Relaxed structures from a DFT study of interstitial Ti in AlN (P63mc)

They can include metastable forms and reference structures, such as a clean host or a free molecule. Learned potentials proposed many of the starting structures, and made any amorphous part.

A periodic cell (Al32N32Ti, charge +4), relaxed in DD-RSH-CAM:
65
Lattice="7.7677 2.6908 -4.9791 -1.5535 8.0724 -4.9791 7.7677 2.6908 4.9791" pbc="T T T"
Al 6.213 8.827 -8.391
N 4.745 9.936 -8.026
N 7.673 9.937 -8.018
Al 3.123 8.98 -7.446
Ti 6.22 10.508 -6.488
N 4.669 6.34 -5.576
N 3.106 8.981 -5.553
N 7.759 6.329 -5.546
N 9.345 8.977 -5.532
N 10.847 11.664 -5.526
N 6.22 9.082 -5.396
Al 0.084 7.251 -5.055
Al 12.343 12.641 -5.055
Al 7.757 4.539 -4.997
Al 3.106 7.193 -4.957
Al 9.346 7.182 -4.971
Al 10.904 9.86 -4.955
Al 6.213 7.18 -4.937
Al 4.512 9.822 -4.747
Al 7.936 9.818 -4.744
N 13.99 9.758 -3.195
N 1.511 4.524 -3.07
N 7.764 4.476 -3.066
N 4.554 4.563 -3.142
N 10.974 4.563 -3.119
N 3.054 7.223 -3.063
N 9.341 7.194 -3.079
N 12.461 7.189 -3.1
N 10.903 9.895 -3.068
N 6.208 7.2 -3.026
N 4.67 9.881 -2.92
N 7.796 9.88 -2.918
Al 6.071 3.749 -2.711
Al 9.454 3.746 -2.718
Al -0.001 3.614 -2.464
Al 3.057 3.62 -2.507
Al 4.601 6.325 -2.513
Al 7.798 6.308 -2.501
Al 10.903 6.331 -2.496
Al 12.442 8.986 -2.497
Al 1.533 6.294 -2.447
Al 3.094 8.972 -2.424
Al 6.231 8.969 -2.407
Al 9.389 8.964 -2.434
N 6.311 3.498 -0.665
N 9.241 3.493 -0.666
N 3.125 3.608 -0.62
N 4.645 6.24 -0.638
N 7.811 6.257 -0.623
N 10.852 6.279 -0.604
N 9.342 8.979 -0.554
N 1.563 0.959 -0.534
N 13.96 6.345 -0.546
N 6.213 8.958 -0.397
Al 6.217 7.011 -0.121
Al 3.141 1.851 -0.038
Al 4.641 4.486 -0.011
Al 10.873 4.51 0.009
Al 9.322 7.195 0.018
Al 12.367 7.24 -0.05
Al 7.79 4.57 0.093
N 7.79 4.492 1.94
N 10.879 4.5 1.897
Al 6.219 3.639 2.537
Al 9.346 3.631 2.548

A periodic cell (Al32N32Ti, charge +3, net moment 1 μB), relaxed in DD-RSH-CAM:
65
Lattice="7.7677 2.6908 -4.9791 -1.5535 8.0724 -4.9791 7.7677 2.6908 4.9791" pbc="T T T"
Al 6.216 8.843 -8.413
N 4.706 9.932 -8.07
N 7.718 9.931 -8.067
Al 3.121 8.988 -7.452
Ti 6.214 10.414 -6.559
N 4.675 6.34 -5.574
N 3.107 8.989 -5.552
N 7.756 6.318 -5.544
N 9.337 8.982 -5.535
N 10.844 11.666 -5.535
N 6.22 9.057 -5.314
Al 0.097 7.256 -5.061
Al 12.335 12.646 -5.06
Al 7.76 4.527 -4.977
Al 3.115 7.199 -4.962
Al 9.336 7.186 -4.973
Al 10.896 9.866 -4.959
Al 6.216 7.193 -4.926
Al 4.529 9.847 -4.757
Al 7.915 9.842 -4.756
N 13.99 9.771 -3.202
N 1.512 4.523 -3.07
N 4.556 4.563 -3.137
N 10.968 4.567 -3.118
N 3.063 7.225 -3.065
N 9.336 7.192 -3.078
N 12.453 7.2 -3.091
N 10.9 9.898 -3.069
N 7.766 4.454 -3.048
N 6.212 7.185 -3.009
N 4.664 9.889 -2.917
N 7.804 9.885 -2.917
Al 6.055 3.738 -2.635
Al 9.472 3.732 -2.635
Al -0.005 3.609 -2.47
Al 3.057 3.621 -2.502
Al 1.534 6.298 -2.456
Al 4.603 6.323 -2.507
Al 7.799 6.29 -2.494
Al 10.903 6.333 -2.492
Al 12.444 8.995 -2.495
Al 3.097 8.979 -2.43
Al 6.232 8.971 -2.427
Al 9.386 8.966 -2.44
N 1.562 0.962 -0.551
N 6.259 3.535 -0.64
N 9.287 3.524 -0.643
N 3.115 3.614 -0.614
N 4.636 6.245 -0.632
N 7.815 6.251 -0.619
N 10.861 6.283 -0.6
N 13.964 6.349 -0.559
N 9.354 8.976 -0.562
N 6.217 8.959 -0.412
Al 6.22 7.008 -0.131
Al 3.133 1.852 -0.034
Al 4.65 4.481 -0.008
Al 10.859 4.504 0.009
Al 9.325 7.189 0.016
Al 12.379 7.239 -0.044
Al 7.787 4.528 0.058
N 7.786 4.494 1.925
N 10.879 4.507 1.901
Al 6.22 3.647 2.53
Al 9.341 3.638 2.538

A periodic cell (Al32N32Ti, charge +2, net moment 2 μB), relaxed in DD-RSH-CAM:
65
Lattice="7.7677 2.6908 -4.9791 -1.5535 8.0724 -4.9791 7.7677 2.6908 4.9791" pbc="T T T"
N 4.664 9.91 -8.085
N 7.763 9.897 -8.082
Al 3.123 8.966 -7.462
Al 6.2 8.935 -7.416
N 7.763 6.387 -5.696
N 4.702 6.261 -5.569
N 3.102 8.957 -5.568
N 9.31 8.953 -5.577
N 10.785 11.592 -5.62
N 6.201 8.971 -5.549
Al 12.265 12.45 -5.112
Al 4.682 4.479 -4.965
Al 3.159 7.157 -4.996
Al 6.224 7.17 -4.963
Al 9.311 7.161 -4.989
Al 7.769 9.827 -4.957
Al 10.854 9.828 -4.987
Al 4.643 9.836 -4.95
Ti 7.771 2.935 -4.133
N 1.588 4.524 -3.122
N 4.654 4.486 -3.063
N 10.873 4.479 -3.078
N 9.306 7.134 -3.091
N 3.108 7.16 -3.108
N 6.229 7.158 -3.061
N 12.389 7.186 -3.074
N 4.651 9.817 -3.061
N 7.785 9.814 -3.068
N 10.886 9.873 -3.095
N 13.939 9.899 -3.111
N 7.763 4.435 -2.786
Al 3.102 3.597 -2.485
Al 1.569 6.292 -2.494
Al 4.657 6.28 -2.495
Al 10.863 6.268 -2.488
Al 3.079 8.928 -2.535
Al 6.223 8.949 -2.492
Al 9.365 8.922 -2.542
Al 12.425 8.968 -2.485
Al 7.768 6.25 -2.445
Al 6.125 3.642 -2.316
Al 9.401 3.638 -2.318
Al -0.001 1.92 -0.9
N 1.554 0.858 -0.651
N 9.429 8.907 -0.654
N 3.088 3.575 -0.593
N 10.911 6.247 -0.59
N 13.988 6.239 -0.648
N 4.653 6.281 -0.598
N 6.217 9.024 -0.563
N 9.324 3.576 -0.45
N 7.771 6.298 -0.514
N 6.175 3.58 -0.449
Al 7.944 9.754 -0.133
Al 3.094 1.791 0.001
Al 4.606 4.501 0.027
Al 7.751 4.495 0.023
Al 10.88 4.485 0.035
Al 9.377 7.149 -0.019
Al 6.189 7.19 -0.01
N 10.909 4.494 1.908
N 7.766 4.506 2.064
Al 6.117 3.529 2.397
Al 9.415 3.522 2.398
Al 7.769 6.438 2.353

A periodic cell (Al32N32Ti, charge +1, net moment 3 μB), relaxed in DD-RSH-CAM:
65
Lattice="7.7677 2.6908 -4.9791 -1.5535 8.0724 -4.9791 7.7677 2.6908 4.9791" pbc="T T T"
N 7.886 9.917 -8.084
N 4.666 9.832 -7.995
Al 6.416 9.061 -7.551
Ti 4.666 8.057 -6.546
N 4.675 6.177 -5.56
N 3.038 8.996 -5.56
N 6.297 8.988 -5.56
N 7.789 6.253 -5.517
N 9.34 8.965 -5.515
N 10.87 11.65 -5.503
Al 0.036 7.186 -4.992
Al 4.661 4.44 -4.926
Al 7.766 4.463 -4.935
Al 3.07 7.128 -4.88
Al 6.274 7.128 -4.878
Al 9.328 7.168 -4.935
Al 4.671 9.902 -4.88
Al 7.795 9.869 -4.926
Al 10.887 9.853 -4.932
Al 12.435 12.534 -4.932
N 12.432 7.027 -3.105
N 1.532 4.501 -3.038
N 4.658 4.458 -3.023
N 7.772 4.466 -3.038
N 10.882 4.467 -3.035
N 3.14 7.158 -3.014
N 6.231 7.153 -3.01
N 9.328 7.162 -3.038
N 4.681 9.826 -3.013
N 7.778 9.862 -3.023
N 10.896 9.859 -3.016
N 13.972 9.858 -3.015
Al 12.439 8.728 -2.572
Al 10.681 11.759 -2.569
Al 3.071 3.609 -2.455
Al 9.337 3.6 -2.453
Al 10.861 6.239 -2.454
Al 0.002 3.573 -2.432
Al 6.224 3.569 -2.442
Al 1.594 6.275 -2.43
Al 4.683 6.253 -2.428
Al 7.785 6.255 -2.434
Al 6.236 8.943 -2.428
Al 3.113 8.953 -2.435
Al 9.332 8.95 -2.442
N 1.545 0.898 -0.57
N 3.09 3.575 -0.57
N 6.228 3.576 -0.556
N 9.314 3.575 -0.565
N 10.871 6.271 -0.565
N 9.326 8.943 -0.557
N 13.984 6.244 -0.536
N 4.671 6.252 -0.52
N 7.773 6.262 -0.54
N 6.232 8.954 -0.519
Al 3.083 1.795 0.043
Al 4.658 4.428 -0.013
Al 7.767 4.474 0.041
Al 10.841 4.491 -0.013
Al 6.227 7.155 0.046
Al 9.319 7.161 0.041
N 7.731 4.475 1.941
N 10.76 4.538 1.87
Al 6.226 3.535 2.549
Al 9.274 3.589 2.524

A periodic cell (Al32N32Ti, net moment 2 μB), relaxed in DD-RSH-CAM:
65
Lattice="7.7677 2.6908 -4.9791 -1.5535 8.0724 -4.9791 7.7677 2.6908 4.9791" pbc="T T T"
N 4.509 9.786 -8.18
Al 6.207 9.062 -7.368
N 7.771 6.43 -5.65
N 10.745 11.582 -5.65
N 4.708 6.261 -5.554
N 9.312 8.975 -5.568
N 3.097 8.957 -5.543
N 6.191 8.983 -5.489
Al 7.765 4.725 -5.111
Al 12.219 12.44 -5.111
Al 3.166 7.152 -4.978
Al 9.337 7.201 -4.981
Al 10.861 9.841 -4.981
Al 4.687 4.47 -4.927
Al 6.211 7.206 -4.948
Al 4.639 9.879 -4.933
Al 7.758 9.872 -4.948
Ti 7.768 2.691 -4.048
N 7.762 4.657 -3.2
N 0.152 7.089 -3.204
N 1.605 4.464 -3.095
N 10.821 4.468 -3.058
N 3.152 7.142 -3.095
N 6.214 7.206 -3.052
N 9.335 7.178 -3.093
N 12.415 7.184 -3.051
N 10.88 9.854 -3.093
N 13.97 9.922 -3.058
N 4.702 4.462 -3.029
N 4.626 9.868 -3.031
N 7.773 9.864 -3.04
Al 3.14 3.57 -2.47
Al 1.605 6.249 -2.502
Al 4.693 6.259 -2.47
Al 7.773 6.325 -2.482
Al 10.871 6.259 -2.478
Al 3.044 8.931 -2.544
Al 9.361 8.947 -2.542
Al 6.201 8.982 -2.478
Al 12.443 8.983 -2.478
Al 10.837 11.633 -2.482
Al 6.288 3.546 -2.384
Al 9.238 3.549 -2.389
N 9.459 8.89 -0.674
N 1.528 0.883 -0.572
N 3.103 3.58 -0.569
N 10.914 6.247 -0.574
N 4.666 6.287 -0.569
N 7.773 6.294 -0.563
N 14.005 6.266 -0.567
N 6.213 8.999 -0.572
N 6.188 3.603 -0.506
N 9.298 3.601 -0.51
Al 7.979 9.745 -0.132
Al 3.081 1.785 0.036
Al 4.64 4.497 0.033
Al 7.746 4.497 0.046
Al 10.847 4.473 0.031
Al 9.371 7.136 0
Al 6.209 7.203 0.036
N 7.749 4.514 1.948
N 10.849 4.47 1.927
Al 7.769 6.353 2.435
Al 6.194 3.6 2.505
Al 9.304 3.594 2.501

A periodic cell (Al32N32Ti, charge -1, net moment 1 μB), relaxed in DD-RSH-CAM:
65
Lattice="7.7677 2.6908 -4.9791 -1.5535 8.0724 -4.9791 7.7677 2.6908 4.9791" pbc="T T T"
Ti 6.22 10.762 -9.04
N 4.479 9.74 -8.179
Al 6.203 9.1 -7.374
N 7.77 6.427 -5.654
N 10.745 11.583 -5.654
N 4.7 6.262 -5.552
N 9.317 8.971 -5.562
N 3.092 8.954 -5.535
N 6.19 8.972 -5.485
Al 7.785 4.722 -5.087
Al 12.227 12.424 -5.085
Al 3.155 7.15 -4.972
Al 9.334 7.198 -4.976
Al 10.862 9.843 -4.976
Al 7.752 9.874 -4.96
Al 4.693 4.465 -4.925
Al 6.212 7.201 -4.949
Al 4.641 9.885 -4.95
N 7.791 4.703 -3.2
N 0.187 7.074 -3.2
N 1.615 4.454 -3.089
N 10.82 4.469 -3.053
N 3.166 7.138 -3.088
N 6.214 7.21 -3.054
N 9.339 7.192 -3.089
N 12.411 7.186 -3.05
N 10.869 9.843 -3.089
N 13.969 9.924 -3.053
N 4.716 4.453 -3.031
N 4.622 9.872 -3.044
N 7.764 9.868 -3.048
Al 3.157 3.566 -2.468
Al 1.615 6.244 -2.497
Al 4.706 6.247 -2.468
Al 7.775 6.336 -2.477
Al 10.865 6.26 -2.476
Al 3.043 8.932 -2.545
Al 6.193 8.983 -2.48
Al 9.348 8.954 -2.537
Al 12.441 8.989 -2.477
Al 10.828 11.625 -2.477
Al 6.342 3.514 -2.426
Al 9.207 3.535 -2.389
N 9.439 8.901 -0.671
N 1.542 0.908 -0.589
N 3.106 3.585 -0.567
N 4.663 6.281 -0.567
N 7.773 6.301 -0.556
N 10.908 6.252 -0.573
N 13.997 6.268 -0.576
N 6.197 8.977 -0.588
N 6.183 3.606 -0.519
N 9.307 3.608 -0.502
Al 7.955 9.762 -0.106
Al 3.077 1.787 0.042
Al 4.645 4.494 0.032
Al 7.741 4.493 0.03
Al 10.852 4.475 0.031
Al 9.367 7.147 0.007
Al 6.205 7.207 0.042
N 7.743 4.516 1.936
N 10.844 4.469 1.926
Al 7.768 6.354 2.434
Al 6.193 3.6 2.507
Al 9.299 3.6 2.498

A periodic cell (Al32N32Ti, charge -2), relaxed in DD-RSH-CAM:
65
Lattice="7.7677 2.6908 -4.9791 -1.5535 8.0724 -4.9791 7.7677 2.6908 4.9791" pbc="T T T"
Ti 6.217 10.762 -9.042
N 4.431 9.758 -8.168
Al 6.21 9.125 -7.407
N 7.775 6.417 -5.652
N 10.759 11.585 -5.652
N 4.695 6.268 -5.552
N 9.331 8.964 -5.555
N 3.089 8.952 -5.528
N 6.196 8.967 -5.495
Al 7.761 4.705 -5.064
Al 12.234 12.454 -5.063
Al 3.155 7.154 -4.964
Al 6.215 7.199 -4.954
Al 9.336 7.188 -4.973
Al 10.872 9.848 -4.973
Al 4.647 9.879 -4.959
Al 7.755 9.874 -4.976
Al 4.692 4.467 -4.926
N 7.748 4.739 -3.189
N 0.235 7.039 -3.197
N 1.628 4.437 -3.082
N 10.828 4.475 -3.055
N 3.186 7.136 -3.082
N 6.214 7.226 -3.058
N 9.338 7.198 -3.087
N 12.4 7.192 -3.055
N 10.865 9.842 -3.087
N 4.623 9.878 -3.052
N 7.764 9.869 -3.061
N 13.967 9.912 -3.055
N 4.7 4.463 -3.03
Al 3.162 3.55 -2.466
Al 1.636 6.231 -2.49
Al 4.721 6.251 -2.466
Al 7.769 6.35 -2.47
Al 10.859 6.258 -2.475
Al 3.046 8.933 -2.542
Al 6.192 8.99 -2.476
Al 9.343 8.957 -2.536
Al 12.439 8.994 -2.475
Al 10.815 11.624 -2.47
Al 6.341 3.515 -2.423
Al 9.184 3.516 -2.428
N 9.45 8.896 -0.672
N 1.552 0.897 -0.597
N 3.11 3.579 -0.564
N 4.67 6.28 -0.564
N 10.901 6.255 -0.572
N 13.973 6.284 -0.595
N 6.213 8.971 -0.597
N 6.181 3.607 -0.509
N 9.314 3.606 -0.515
N 7.774 6.303 -0.548
Al 7.964 9.753 -0.084
Al 3.068 1.776 0.044
Al 4.644 4.494 0.032
Al 7.75 4.491 0.02
Al 10.855 4.473 0.026
Al 9.364 7.146 0.015
Al 6.21 7.219 0.044
N 7.739 4.512 1.927
N 10.831 4.461 1.922
Al 7.769 6.35 2.437
Al 6.183 3.606 2.503
Al 9.292 3.597 2.503

A periodic cell (Al32N32Ti, charge +2, net moment 2 μB), relaxed in HSE06:
65
Lattice="7.7677 2.6908 -4.9791 -1.5535 8.0724 -4.9791 7.7677 2.6908 4.9791" pbc="T T T"
Al 6.215 8.841 -8.359
N 4.659 9.907 -8.117
N 7.763 9.908 -8.114
Al 3.12 8.973 -7.468
Ti 6.211 10.518 -6.62
N 4.676 6.321 -5.581
N 3.107 8.974 -5.569
N 9.329 8.967 -5.554
N 10.841 11.65 -5.559
N 7.752 6.296 -5.549
N 6.219 9.02 -5.285
Al 12.335 12.622 -5.07
Al 7.759 4.505 -4.98
Al 3.119 7.187 -4.977
Al 9.325 7.175 -4.985
Al 10.88 9.857 -4.974
Al 6.214 7.202 -4.934
Al 4.578 9.816 -4.81
Al 7.86 9.812 -4.808
N 13.987 9.753 -3.204
N 7.764 4.43 -3.051
N 1.511 4.503 -3.079
N 4.55 4.549 -3.145
N 10.967 4.555 -3.132
N 3.069 7.208 -3.081
N 9.329 7.173 -3.089
N 12.44 7.192 -3.088
N 10.894 9.879 -3.082
N 6.211 7.157 -3.005
N 4.66 9.878 -2.941
N 7.806 9.873 -2.939
Al 6.037 3.702 -2.621
Al 9.485 3.697 -2.622
Al -0.009 3.591 -2.472
Al 3.054 3.606 -2.507
Al 1.531 6.285 -2.475
Al 4.604 6.307 -2.51
Al 7.793 6.263 -2.501
Al 10.895 6.318 -2.497
Al 3.102 8.969 -2.455
Al 6.231 8.959 -2.462
Al 9.376 8.952 -2.463
Al 12.437 8.983 -2.498
N 1.562 0.946 -0.57
N 9.319 3.544 -0.617
N 3.106 3.604 -0.619
N 6.219 3.557 -0.614
N 4.626 6.239 -0.633
N 7.812 6.246 -0.623
N 10.863 6.271 -0.606
N 13.964 6.332 -0.578
N 9.361 8.957 -0.584
N 6.216 8.948 -0.426
Al 6.214 7.016 -0.137
Al 12.384 7.223 -0.054
Al 7.864 9.924 -0.092
Al 3.134 1.836 -0.047
Al 4.645 4.471 -0.004
Al 10.859 4.488 0.007
Al 9.325 7.176 0.006
Al 7.782 4.518 0.051
N 7.782 4.481 1.919
N 10.88 4.498 1.9
Al 6.214 3.627 2.51
Al 9.339 3.618 2.518

A periodic cell (Al32N32Ti, charge +2, net moment 2 μB), relaxed in DD-RSH-CAM:
65
Lattice="7.7677 2.6908 -4.9791 -1.5535 8.0724 -4.9791 7.7677 2.6908 4.9791" pbc="T T T"
Al 6.215 8.843 -8.368
N 4.66 9.905 -8.12
N 7.762 9.906 -8.117
Al 3.12 8.972 -7.468
Ti 6.21 10.52 -6.623
N 4.676 6.32 -5.581
N 7.752 6.296 -5.55
N 3.109 8.975 -5.567
N 9.328 8.968 -5.552
N 10.84 11.651 -5.56
N 6.219 9.019 -5.276
Al 12.334 12.622 -5.071
Al 7.759 4.505 -4.982
Al 3.119 7.186 -4.977
Al 9.325 7.174 -4.984
Al 10.88 9.857 -4.974
Al 6.214 7.204 -4.934
Al 4.581 9.816 -4.807
Al 7.857 9.811 -4.806
N 13.987 9.758 -3.206
N 7.764 4.43 -3.052
N 1.512 4.502 -3.08
N 4.553 4.547 -3.144
N 10.964 4.553 -3.13
N 3.071 7.207 -3.08
N 9.329 7.173 -3.088
N 12.44 7.192 -3.088
N 10.894 9.879 -3.083
N 6.211 7.156 -3.004
N 4.658 9.878 -2.94
N 7.807 9.873 -2.938
Al 6.038 3.7 -2.622
Al 9.484 3.695 -2.623
Al -0.01 3.593 -2.473
Al 3.055 3.606 -2.506
Al 1.532 6.284 -2.476
Al 4.605 6.305 -2.508
Al 7.793 6.264 -2.499
Al 10.896 6.317 -2.497
Al 3.101 8.969 -2.455
Al 6.23 8.959 -2.467
Al 9.375 8.953 -2.463
Al 12.438 8.984 -2.499
N 1.563 0.946 -0.571
N 9.318 3.544 -0.616
N 3.106 3.603 -0.618
N 6.219 3.556 -0.614
N 4.626 6.239 -0.632
N 7.81 6.246 -0.622
N 10.864 6.272 -0.606
N 13.964 6.331 -0.578
N 9.361 8.959 -0.584
N 6.216 8.948 -0.425
Al 6.213 7.016 -0.136
Al 12.385 7.223 -0.052
Al 7.864 9.925 -0.092
Al 3.135 1.836 -0.046
Al 4.645 4.471 -0.004
Al 10.859 4.488 0.007
Al 9.325 7.176 0.005
Al 7.782 4.519 0.052
N 7.781 4.483 1.92
N 10.88 4.497 1.9
Al 6.213 3.627 2.511
Al 9.339 3.618 2.519
